Relaxed structures: Nb4CoSi

In Nb4CoSi, one Si atom in 4 was replaced by Al or As. All runs used one cell of 24 atoms, in which the atoms and the lattice relaxed.

Al substituting for Si in Nb4CoSi (P4/mcc), 1 in 4, relaxed in PBEsol (VASP):
{"group": "I422", "cell": {"a": 8.7, "c": 9.949}, "sites": [["Al", "2a", 0, 0, 0], ["Co", "4c", 0, 0.5, 0], ["Co", "4d", 0, 0.5, 0.25], ["Nb", "16k", 0.091, 0.2612, 0.1269], ["Nb", "16k", 0.0922, 0.257, 0.6244], ["Si", "2b", 0, 0, 0.5], ["Si", "4e", 0, 0, 0.2496]]}

As substituting for Si in Nb4CoSi (P4/mcc), 1 in 4, relaxed in PBEsol (VASP):
{"group": "I422", "cell": {"a": 8.683, "c": 9.955}, "sites": [["As", "2a", 0, 0, 0], ["Co", "4c", 0, 0.5, 0], ["Co", "4d", 0, 0.5, 0.25], ["Nb", "16k", 0.0906, 0.2589, 0.1264], ["Nb", "16k", 0.091, 0.258, 0.6246], ["Si", "2b", 0, 0, 0.5], ["Si", "4e", 0, 0, 0.2557]]}

As substituting for Si in Nb4CoSi (P4/mcc), 1 in 4, relaxed in r2SCAN (VASP):
{"group": "I422", "cell": {"a": 8.749, "c": 10.026}, "sites": [["As", "2a", 0, 0, 0], ["Co", "4c", 0, 0.5, 0], ["Co", "4d", 0, 0.5, 0.25], ["Nb", "16k", 0.0901, 0.2594, 0.1265], ["Nb", "16k", 0.0906, 0.2582, 0.6246], ["Si", "2b", 0, 0, 0.5], ["Si", "4e", 0, 0, 0.2561]]}
